Relaxed structures: Si2CGe

Hydrostatic pressure was applied to Si2CGe. The atoms and the lattice relaxed at each pressure.

Si2CGe (P3m1), at 4 GPa, relaxed in LDA (GPAW):
{"group": "P3m1", "cell": {"a": 3.338, "c": 11.794}, "sites": [["C", "1a", 0, 0, 0.1642], ["C", "1c", "2/3", "1/3", 0.959], ["Ge", "1a", 0, 0, 0.7011], ["Ge", "1c", "2/3", "1/3", 0.407], ["Si", "1a", 0, 0, 0.0043], ["Si", "1a", 0, 0, 0.5069], ["Si", "1c", "2/3", "1/3", 0.2074], ["Si", "1c", "2/3", "1/3", 0.8002]]}

Si2CGe (P3m1), at 8 GPa, relaxed in LDA (GPAW) (doubtful):
{"group": "P3m1", "cell": {"a": 3.238, "c": 11.993}, "sites": [["C", "1a", 0, 0, 0.1627], ["C", "1c", "2/3", "1/3", 0.9605], ["Ge", "1a", 0, 0, 0.6985], ["Ge", "1c", "2/3", "1/3", 0.4013], ["Si", "1a", 0, 0, 0.0059], ["Si", "1a", 0, 0, 0.5091], ["Si", "1c", "2/3", "1/3", 0.2071], ["Si", "1c", "2/3", "1/3", 0.805]]}

Si2CGe (P3m1), at 12 GPa, relaxed in LDA (GPAW):
{"group": "P3m1", "cell": {"a": 2.953, "c": 13.59}, "sites": [["C", "1a", 0, 0, 0.1545], ["C", "1c", "2/3", "1/3", 0.9711], ["Ge", "1a", 0, 0, 0.6901], ["Ge", "1c", "2/3", "1/3", 0.3729], ["Si", "1a", 0, 0, 0.0173], ["Si", "1a", 0, 0, 0.5092], ["Si", "1c", "2/3", "1/3", 0.2004], ["Si", "1c", "2/3", "1/3", 0.8345]]}
